Relaxed structures: InGaP2

In InGaP2, one In atom in 7 was replaced by Ti, Sn or Pb. All runs used one cell of 28 atoms, in which the atoms and the lattice relaxed.

Ti substituting for In in InGaP2 (R3m), 1 in 7, spin-polarized, relaxed in PBEsol (VASP):
{"group": "R3", "cell": {"a": 10.508, "c": 19.714}, "sites": [["Ga", "3a", 0, 0, 0.5], ["Ga", "9b", 0.0479, 0.8108, 0.1671], ["Ga", "9b", 0.1436, 0.4297, 0.4993], ["In", "9b", 0.0531, 0.8107, 0.6672], ["In", "9b", 0.1428, 0.4248, 0.001], ["P", "3a", 0, 0, 0.1281], ["P", "3a", 0, 0, 0.6194], ["P", "9b", 0.048, 0.8087, 0.7961], ["P", "9b", 0.051, 0.811, 0.2862], ["P", "9b", 0.1424, 0.4283, 0.1301], ["P", "9b", 0.1547, 0.4449, 0.6192], ["Ti", "3a", 0, 0, 0.004]]}

Sn substituting for In in InGaP2 (R3m), 1 in 7, relaxed in PBEsol (VASP):
{"group": "R3", "cell": {"a": 10.599, "c": 19.745}, "sites": [["Ga", "3a", 0, 0, 0.4999], ["Ga", "9b", 0.0487, 0.8082, 0.1663], ["Ga", "9b", 0.1439, 0.43, 0.4986], ["In", "9b", 0.0459, 0.8085, 0.6681], ["In", "9b", 0.1456, 0.4297, 0.0018], ["P", "3a", 0, 0, 0.1308], ["P", "3a", 0, 0, 0.6192], ["P", "9b", 0.0477, 0.8094, 0.7968], ["P", "9b", 0.0493, 0.811, 0.2855], ["P", "9b", 0.1425, 0.4285, 0.6189], ["P", "9b", 0.1427, 0.4293, 0.1306], ["Sn", "3a", 0, 0, 0.0005]]}

Pb substituting for In in InGaP2 (R3m), 1 in 7, spin-polarized, relaxed in PBEsol (VASP):
{"group": "R3", "cell": {"a": 10.614, "c": 19.871}, "sites": [["Ga", "3a", 0, 0, 0.5007], ["Ga", "9b", 0.0484, 0.2392, 0.1686], ["Ga", "9b", 0.141, 0.715, 0.4983], ["In", "9b", 0.0477, 0.2367, 0.6663], ["In", "9b", 0.1441, 0.7139, 0.9986], ["P", "3a", 0, 0, 0.3815], ["P", "3a", 0, 0, 0.8603], ["P", "9b", 0.0486, 0.238, 0.5378], ["P", "9b", 0.0493, 0.246, 0.0504], ["P", "9b", 0.1413, 0.7146, 0.38], ["P", "9b", 0.1434, 0.7154, 0.8702], ["Pb", "3a", 0, 0, 0.9969]]}
